Tetragonal Ca2HfRuO6 from first principles

This crystal was derived from Sr2HfRuO6 (I4/m; itself made from SrRuO3 by substitution) by replacing Sr by Ca.

Method
The geometry is from PBEsol (VASP, 520 eV cutoff) under symmetry constraints. Values from the machine-learned potential MACE-MPA-0 follow a separate relaxation.

Computing times, on virtual CPUs of a shared server
Method | k-points | One run
PBEsol (VASP) | 8×8×8 | 3 min on 4 CPUs
MACE-MPA-0 | n/a | under 1 s on 1 CPU
One run is the wall time to compute the 10-atom cell from scratch, at fixed geometry with those k-points, plus any analysis of its bands, orbitals and charges, which differs between methods.

A machine-learned potential finds that this structure, once disturbed, distorts and gains at least 35 meV per atom. The density of states is a broadened average over interpolated bands, and can be 20% or more from the value at the Fermi level itself. PBEsol often misses the gap of magnetic compounds like this one. Bulk Ca2HfRuO6 was computed with parallel spins. At its relaxed geometry under PBEsol, one antiparallel start ends about 65 meV per magnetic atom higher, and no other order was tried.

Structure
data_Ca2HfRuO6
_symmetry_space_group_name_H-M 'I4/m'
_symmetry_Int_Tables_number 87
_cell_length_a 5.483
_cell_length_b 5.483
_cell_length_c 7.976
_cell_angle_alpha 90
_cell_angle_beta 90
_cell_angle_gamma 90
loop_
_atom_site_label
_atom_site_fract_x
_atom_site_fract_y
_atom_site_fract_z
O1 0.3225 0.1876 0
O2 0 0 0.2539
Ca1 0 0.5 0.25
Ru1 0 0 0.5
Hf1 0 0 0

Properties
Method | Formation energy (eV/atom) | Spin moment per atom (μB) | Volume per atom (Å³) | Density of states at E_F (states/eV per atom)
PBEsol | −2.670 | 0.20 | 11.99 | 0.28
MACE-MPA-0 | −2.710 | n/a | 12.53 | n/a

It has no band gap in PBEsol, and the states at the Fermi level are mainly Ru d and O p.

Stability
At 0 K, MACE-MPA-0 finds it unstable, with imaginary vibration at the zone centre (down to 130i cm⁻¹).